Hexagonal Rb4PCl from first principles

Rb4PCl was built from Cs4PCl (P-6m2; itself made from Cs2S by substitution) by replacing Cs by Rb.

How was it computed?
The geometry is from PBEsol (GPAW, 500 eV cutoff) under symmetry constraints. Single-point runs followed with r2SCAN (VASP). Values from the machine-learned potential PET-MAD-S 1.6 follow a separate relaxation.

Computing times, on virtual CPUs of a shared server
Method | k-points | One run
PBEsol (GPAW) | 7×7×5 | 88 s on 2 CPUs
r2SCAN (VASP) | 7×7×5 | not given
PET-MAD-S 1.6 | n/a | under 1 s on 1 CPU
One run is the wall time to compute the 6-atom cell from scratch, at fixed geometry with those k-points, plus any analysis of its bands, orbitals and charges, which differs between methods.

A machine-learned potential finds that this structure, once disturbed, distorts and gains at least 67 meV per atom. The formation energy's elemental references include orthorhombic P.

What does the calculation predict?
Property | Method and value
Band gap (eV) | PBEsol gives 0.10, r2SCAN gives 0.50
Formation energy (eV/atom) | PBEsol gives −0.700, PET-MAD-S 1.6 gives −0.874
Volume per atom (Å³) | PBEsol gives 34.89, PET-MAD-S 1.6 gives 35.95
Bulk modulus (GPa) | PET-MAD-S 1.6 gives 13
Highest phonon at Γ (cm⁻¹) | PET-MAD-S 1.6 gives 167

Local-orbital PBE in the program CP2K disagrees on the volume per atom, giving 39.04 Å³.

What is known of its stability?
At 0 K, local-orbital PBE in the program CP2K finds it unstable, with imaginary vibration at the zone centre (down to 28i cm⁻¹).

Where are the atoms?
The crystal is hexagonal (P-6m2). Its primitive cell in POSCAR format:
Rb4PCl
1.0
5.6835 0 0
-2.8418 4.9221 0
0 0 7.4822
P Cl Rb
1 1 4
Direct
0.3333 0.6667 0.5
0 0 0
0.6667 0.3333 0.2702
0.6667 0.3333 0.7298
0.3333 0.6667 0
0 0 0.5